Relaxed structures: Sc4Ir2Pt

In Sc4Ir2Pt, every Pt atom was replaced by Cu or Au. Each began in the structure of Sc4Ir2Pt, and the atoms and the lattice relaxed within its symmetry.

Sc4Ir2Pt (R-3m), relaxed in BEEF-vdW (VASP):
{"group": "R-3m", "cell": {"a": 4.571, "c": 22.309}, "sites": [["Ir", "6c", 0, 0, 0.251], ["Pt", "3a", 0, 0, 0], ["Sc", "6c", 0, 0, 0.1282], ["Sc", "6c", 0, 0, 0.3795]]}

Sc4Ir2Pt (R-3m), relaxed in r2SCAN+SOC (our DFT code):
{"group": "R-3m", "cell": {"a": 4.536, "c": 22.13}, "sites": [["Ir", "6c", 0, 0, 0.2515], ["Pt", "3a", 0, 0, 0], ["Sc", "6c", 0, 0, 0.1282], ["Sc", "6c", 0, 0, 0.3795]]}

Sc4Ir2Pt (R-3m), relaxed in HSE06 (our DFT code):
{"group": "R-3m", "cell": {"a": 4.536, "c": 22.103}, "sites": [["Ir", "6c", 0, 0, 0.252], ["Pt", "3a", 0, 0, 0], ["Sc", "6c", 0, 0, 0.1283], ["Sc", "6c", 0, 0, 0.38]]}

Sc4Ir2Pt (R-3m), relaxed in HISS (our DFT code):
{"group": "R-3m", "cell": {"a": 4.527, "c": 22.097}, "sites": [["Ir", "6c", 0, 0, 0.2524], ["Pt", "3a", 0, 0, 0], ["Sc", "6c", 0, 0, 0.1285], ["Sc", "6c", 0, 0, 0.3803]]}

Sc4Ir2Pt (R-3m), relaxed in LDA (SIESTA):
{"group": "R-3m", "cell": {"a": 4.462, "c": 21.72}, "sites": [["Ir", "6c", 0, 0, 0.2519], ["Pt", "3a", 0, 0, 0], ["Sc", "6c", 0, 0, 0.1286], ["Sc", "6c", 0, 0, 0.38]]}

Sc4Ir2Cu (R-3m), relaxed in PBEsol (our DFT code):
{"group": "R-3m", "cell": {"a": 4.502, "c": 21.783}, "sites": [["Cu", "3a", 0, 0, 0], ["Ir", "6c", 0, 0, 0.2528], ["Sc", "6c", 0, 0, 0.128], ["Sc", "6c", 0, 0, 0.379]]}

Sc4Ir2Cu (R-3m), relaxed in BEEF-vdW (VASP):
{"group": "R-3m", "cell": {"a": 4.571, "c": 22.111}, "sites": [["Cu", "3a", 0, 0, 0], ["Ir", "6c", 0, 0, 0.2523], ["Sc", "6c", 0, 0, 0.128], ["Sc", "6c", 0, 0, 0.3789]]}

Sc4Ir2Cu (R-3m), relaxed in r2SCAN+SOC (our DFT code):
{"group": "R-3m", "cell": {"a": 4.538, "c": 21.923}, "sites": [["Cu", "3a", 0, 0, 0], ["Ir", "6c", 0, 0, 0.2526], ["Sc", "6c", 0, 0, 0.1281], ["Sc", "6c", 0, 0, 0.3789]]}

Sc4Ir2Cu (R-3m), relaxed in LDA (SIESTA):
{"group": "R-3m", "cell": {"a": 4.446, "c": 21.516}, "sites": [["Cu", "3a", 0, 0, 0], ["Ir", "6c", 0, 0, 0.2531], ["Sc", "6c", 0, 0, 0.1282], ["Sc", "6c", 0, 0, 0.3791]]}

Sc4Ir2Au (R-3m), relaxed in BEEF-vdW (VASP):
{"group": "R-3m", "cell": {"a": 4.623, "c": 22.349}, "sites": [["Au", "3a", 0, 0, 0], ["Ir", "6c", 0, 0, 0.2513], ["Sc", "6c", 0, 0, 0.1301], ["Sc", "6c", 0, 0, 0.3819]]}

Sc4Ir2Au (R-3m), relaxed in HISS (our DFT code):
{"group": "R-3m", "cell": {"a": 4.591, "c": 22.005}, "sites": [["Au", "3a", 0, 0, 0], ["Ir", "6c", 0, 0, 0.2527], ["Sc", "6c", 0, 0, 0.1305], ["Sc", "6c", 0, 0, 0.3827]]}

Sc4Ir2Au (R-3m), relaxed in LDA (SIESTA):
{"group": "R-3m", "cell": {"a": 4.507, "c": 21.723}, "sites": [["Au", "3a", 0, 0, 0], ["Ir", "6c", 0, 0, 0.2523], ["Sc", "6c", 0, 0, 0.1303], ["Sc", "6c", 0, 0, 0.3822]]}
